Relaxed structures: HfSeTe

A uniaxial stress strained HfSeTe along [100]. Positive strain is tensile. Indices refer to the conventional cell of the ordered crystal (P2/m). On the hexagonal axes of the simpler crystal in which Se and Te aren't told apart, [100] is of the type <0001>. The atoms and the rest of the lattice relaxed, so that the only stress is the imposed one.

HfSeTe (P2/m), relaxed in PBE+D3(BJ) (VASP):
{"group": "P2/m", "cell": {"a": 6.436, "b": 3.79, "c": 6.554, "beta": 92.11}, "sites": [["Hf", "1a", 0, 0, 0], ["Hf", "1f", 0, 0.5, 0.5], ["Se", "2n", 0.239, 0.5, 0.1758], ["Te", "2m", 0.2882, 0, 0.6774]]}

HfSeTe (P2/m), relaxed in vdW-DF-cx (SIESTA):
{"group": "P2/m", "cell": {"a": 6.482, "b": 3.804, "c": 6.583, "beta": 92.64}, "sites": [["Hf", "1a", 0, 0, 0], ["Hf", "1f", 0, 0.5, 0.5], ["Se", "2n", 0.2356, 0.5, 0.178], ["Te", "2m", 0.2855, 0, 0.6799]]}

HfSeTe (P2/m), -2.4% uniaxial strain along [100], relaxed in PBE+D3(BJ) (VASP):
{"group": "P2/m", "cell": {"a": 6.282, "b": 3.797, "c": 6.571, "beta": 91.96}, "sites": [["Hf", "1a", 0, 0, 0], ["Hf", "1f", 0, 0.5, 0.5], ["Se", "2n", 0.2436, 0.5, 0.175], ["Te", "2m", 0.2929, 0, 0.6769]]}

HfSeTe (P2/m), -2.4% uniaxial strain along [100], relaxed in vdW-DF-cx (SIESTA):
{"group": "P2/m", "cell": {"a": 6.328, "b": 3.809, "c": 6.601, "beta": 92.34}, "sites": [["Hf", "1a", 0, 0, 0], ["Hf", "1f", 0, 0.5, 0.5], ["Se", "2n", 0.2403, 0.5, 0.1768], ["Te", "2m", 0.2903, 0, 0.6787]]}

HfSeTe (P2/m), -1.2% uniaxial strain along [100], relaxed in PBE+D3(BJ) (VASP):
{"group": "P2/m", "cell": {"a": 6.359, "b": 3.792, "c": 6.562, "beta": 92.04}, "sites": [["Hf", "1a", 0, 0, 0], ["Hf", "1f", 0, 0.5, 0.5], ["Se", "2n", 0.2413, 0.5, 0.1755], ["Te", "2m", 0.2907, 0, 0.6772]]}

HfSeTe (P2/m), -1.2% uniaxial strain along [100], relaxed in vdW-DF-cx (SIESTA):
{"group": "P2/m", "cell": {"a": 6.405, "b": 3.806, "c": 6.589, "beta": 92.44}, "sites": [["Hf", "1a", 0, 0, 0], ["Hf", "1f", 0, 0.5, 0.5], ["Se", "2n", 0.2381, 0.5, 0.1771], ["Te", "2m", 0.2879, 0, 0.679]]}

HfSeTe (P2/m), +1.2% uniaxial strain along [100], relaxed in PBE+D3(BJ) (VASP):
{"group": "P2/m", "cell": {"a": 6.513, "b": 3.786, "c": 6.546, "beta": 92.23}, "sites": [["Hf", "1a", 0, 0, 0], ["Hf", "1f", 0, 0.5, 0.5], ["Se", "2n", 0.2367, 0.5, 0.1763], ["Te", "2m", 0.2859, 0, 0.6778]]}

HfSeTe (P2/m), +1.2% uniaxial strain along [100], relaxed in vdW-DF-cx (SIESTA):
{"group": "P2/m", "cell": {"a": 6.561, "b": 3.801, "c": 6.576, "beta": 92.93}, "sites": [["Hf", "1a", 0, 0, 0], ["Hf", "1f", 0, 0.5, 0.5], ["Se", "2n", 0.2332, 0.5, 0.1792], ["Te", "2m", 0.2831, 0, 0.6812]]}

HfSeTe (P2/m), +2.4% uniaxial strain along [100], relaxed in PBE+D3(BJ) (VASP):
{"group": "P2/m", "cell": {"a": 6.539, "b": 3.784, "c": 6.59, "beta": 92.36}, "sites": [["Hf", "1a", 0, 0, 0], ["Hf", "1e", 0.5, 0.5, 0], ["Se", "2n", 0.1769, 0.5, 0.2343], ["Te", "2m", 0.3216, 0, 0.7166]]}

HfSeTe (P2/m), +2.4% uniaxial strain along [100], relaxed in vdW-DF-cx (SIESTA):
{"group": "P2/m", "cell": {"a": 6.57, "b": 3.799, "c": 6.639, "beta": 93.23}, "sites": [["Hf", "1a", 0, 0, 0], ["Hf", "1e", 0.5, 0.5, 0], ["Se", "2n", 0.1806, 0.5, 0.231], ["Te", "2m", 0.3174, 0, 0.7193]]}

HfSeTe (P2/m), +2.4% uniaxial strain along [100], other dimensions held, relaxed in PBE+D3(BJ) (VASP):
{"group": "P2/m", "cell": {"a": 6.555, "b": 3.79, "c": 6.591, "beta": 92.16}, "sites": [["Hf", "1a", 0, 0, 0], ["Hf", "1e", 0.5, 0.5, 0], ["Se", "2n", 0.1762, 0.5, 0.2338], ["Te", "2m", 0.3226, 0, 0.7171]]}

HfSeTe (P2/m), +2.4% uniaxial strain along [100], other dimensions held, relaxed in vdW-DF-cx (SIESTA):
{"group": "P2/m", "cell": {"a": 6.583, "b": 3.804, "c": 6.639, "beta": 92.7}, "sites": [["Hf", "1a", 0, 0, 0], ["Hf", "1e", 0.5, 0.5, 0], ["Se", "2n", 0.1784, 0.5, 0.2305], ["Te", "2m", 0.3199, 0, 0.72]]}
